Relaxed structures: ZnSnO3

In ZnSnO3, one Zn atom in 8 was replaced by Mg, Al or Bi. All runs used one cell of 40 atoms, in which the atoms and the lattice relaxed.

Mg substituting for Zn in ZnSnO3 (R32), 1 in 8, relaxed in r2SCAN (VASP):
{"group": "R3", "cell": {"a": 10.541, "c": 14.234}, "sites": [["Mg", "3a", 0, 0, 0.3968], ["O", "9b", 0.0007, 0.1473, 0.9998], ["O", "9b", 0.0117, 0.8333, 0.8328], ["O", "9b", 0.0119, 0.3333, 0.8331], ["O", "9b", 0.02, 0.6857, 0.3325], ["O", "9b", 0.0213, 0.1851, 0.3331], ["O", "9b", 0.1545, 0.1531, 0.4981], ["O", "9b", 0.1661, 0.4801, 0.333], ["O", "9b", 0.1664, 0.679, 0.8326], ["Sn", "3a", 0, 0, 0.1033], ["Sn", "3a", 0, 0, 0.8965], ["Sn", "9b", 0.0003, 0.5002, 0.8964], ["Sn", "9b", 0.1667, 0.8332, 0.4363], ["Zn", "3a", 0, 0, 0.6166], ["Zn", "9b", 0.1666, 0.335, 0.946], ["Zn", "9b", 0.167, 0.8329, 0.7218]]}

Mg substituting for Zn in ZnSnO3 (R32), 1 in 8, relaxed in PBEsol (VASP):
{"group": "R3", "cell": {"a": 10.551, "c": 14.218}, "sites": [["Mg", "3a", 0, 0, 0.3961], ["O", "9b", 0.0001, 0.3468, 0.4997], ["O", "9b", 0.0007, 0.1476, 0.9999], ["O", "9b", 0.0134, 0.8334, 0.833], ["O", "9b", 0.0197, 0.6854, 0.3326], ["O", "9b", 0.0209, 0.1852, 0.333], ["O", "9b", 0.1534, 0.1521, 0.4982], ["O", "9b", 0.1663, 0.4808, 0.3329], ["O", "9b", 0.1664, 0.6804, 0.8328], ["Sn", "3a", 0, 0, 0.1037], ["Sn", "3a", 0, 0, 0.8963], ["Sn", "9b", 0.0003, 0.5001, 0.8961], ["Sn", "9b", 0.1669, 0.833, 0.4366], ["Zn", "3a", 0, 0, 0.6153], ["Zn", "9b", 0.1668, 0.3349, 0.9466], ["Zn", "9b", 0.1669, 0.334, 0.7215]]}

Al substituting for Zn in ZnSnO3 (R32), 1 in 8, relaxed in r2SCAN (VASP):
{"group": "R3", "cell": {"a": 10.536, "c": 14.24}, "sites": [["Al", "3a", 0, 0, 0.4004], ["O", "9b", 0.0028, 0.1492, 0.9998], ["O", "9b", 0.0122, 0.8329, 0.8319], ["O", "9b", 0.0143, 0.3344, 0.8342], ["O", "9b", 0.0187, 0.1704, 0.3381], ["O", "9b", 0.0223, 0.6864, 0.3309], ["O", "9b", 0.1478, 0.1446, 0.4933], ["O", "9b", 0.1626, 0.4764, 0.3317], ["O", "9b", 0.166, 0.6802, 0.8326], ["Sn", "3a", 0, 0, 0.1033], ["Sn", "3a", 0, 0, 0.8962], ["Sn", "9b", 0.1659, 0.832, 0.228], ["Sn", "9b", 0.166, 0.3336, 0.4368], ["Zn", "3a", 0, 0, 0.6206], ["Zn", "9b", 0.1674, 0.8313, 0.7226], ["Zn", "9b", 0.1684, 0.3377, 0.9467]]}

Al substituting for Zn in ZnSnO3 (R32), 1 in 8, relaxed in PBEsol (VASP):
{"group": "R3", "cell": {"a": 10.544, "c": 14.225}, "sites": [["Al", "3a", 0, 0, 0.4002], ["O", "9b", 0.0026, 0.1495, 0.9998], ["O", "9b", 0.0138, 0.833, 0.832], ["O", "9b", 0.0158, 0.3343, 0.8342], ["O", "9b", 0.0183, 0.1708, 0.3378], ["O", "9b", 0.0218, 0.6862, 0.3311], ["O", "9b", 0.1468, 0.144, 0.4937], ["O", "9b", 0.1628, 0.477, 0.3318], ["O", "9b", 0.166, 0.6817, 0.8326], ["Sn", "3a", 0, 0, 0.1036], ["Sn", "3a", 0, 0, 0.896], ["Sn", "9b", 0.1659, 0.8323, 0.2278], ["Sn", "9b", 0.1661, 0.3338, 0.4371], ["Zn", "3a", 0, 0, 0.6208], ["Zn", "9b", 0.1671, 0.8313, 0.7223], ["Zn", "9b", 0.1681, 0.3372, 0.9464]]}

Bi substituting for Zn in ZnSnO3 (R32), 1 in 8, relaxed in r2SCAN (VASP):
{"group": "R3", "cell": {"a": 10.74, "c": 14.321}, "sites": [["Bi", "3a", 0, 0, 0.3822], ["O", "9b", 0.0024, 0.3475, 0.4992], ["O", "9b", 0.0075, 0.8442, 0.4997], ["O", "9b", 0.0168, 0.8385, 0.835], ["O", "9b", 0.0181, 0.2096, 0.332], ["O", "9b", 0.0242, 0.6895, 0.3335], ["O", "9b", 0.1456, 0.0011, 0.0022], ["O", "9b", 0.1672, 0.675, 0.8386], ["O", "9b", 0.169, 0.486, 0.3326], ["Sn", "3a", 0, 0, 0.1063], ["Sn", "3a", 0, 0, 0.9001], ["Sn", "9b", 0.1663, 0.3382, 0.2277], ["Sn", "9b", 0.1728, 0.3467, 0.4373], ["Zn", "3a", 0, 0, 0.6227], ["Zn", "9b", 0.0066, 0.5063, 0.6075], ["Zn", "9b", 0.1674, 0.3356, 0.7175]]}

Bi substituting for Zn in ZnSnO3 (R32), 1 in 8, relaxed in PBEsol (VASP):
{"group": "R3", "cell": {"a": 10.738, "c": 14.311}, "sites": [["Bi", "3a", 0, 0, 0.3824], ["O", "9b", 0.0017, 0.3488, 0.499], ["O", "9b", 0.0084, 0.8462, 0.5004], ["O", "9b", 0.0177, 0.209, 0.3319], ["O", "9b", 0.0184, 0.8385, 0.8349], ["O", "9b", 0.0236, 0.6893, 0.3337], ["O", "9b", 0.1459, 0.0008, 0.0021], ["O", "9b", 0.1668, 0.6767, 0.8382], ["O", "9b", 0.1685, 0.4862, 0.3326], ["Sn", "3a", 0, 0, 0.1065], ["Sn", "3a", 0, 0, 0.8998], ["Sn", "9b", 0.1667, 0.3383, 0.2276], ["Sn", "9b", 0.1727, 0.3469, 0.4376], ["Zn", "3a", 0, 0, 0.6219], ["Zn", "9b", 0.0063, 0.5059, 0.6073], ["Zn", "9b", 0.1681, 0.8318, 0.7179]]}
